Relaxed structures: Hg2TeO3

In Hg2TeO3, every Hg atom was replaced by Na, Ag or In. Each began in the structure of Hg2TeO3, and the atoms and the lattice relaxed within its symmetry.

Hg2TeO3 (Pma2), unstable to distortion according to a learned potential, relaxed in rVV10:
{"group": "Pma2", "cell": {"a": 11.52, "b": 5.904, "c": 3.592}, "sites": [["Hg", "4d", 0.0608, 0.1866, 0.0461], ["O", "2c", 0.25, 0.2475, 0.5607], ["O", "4d", 0.125, 0.5407, 0.094], ["Te", "2c", 0.25, 0.5636, 0.466]]}

In2TeO3 (Pma2), held on the lattice of Hg2TeO3, relaxed in rVV10:
{"group": "Pma2", "cell": {"a": 11.521, "b": 5.904, "c": 3.594}, "sites": [["In", "4d", 0.0928, 0.2292, 0.0446], ["O", "2c", 0.25, 0.3594, 0.5668], ["O", "4d", 0.121, 0.6362, 0.1013], ["Te", "2c", 0.25, 0.6774, 0.4484]]}
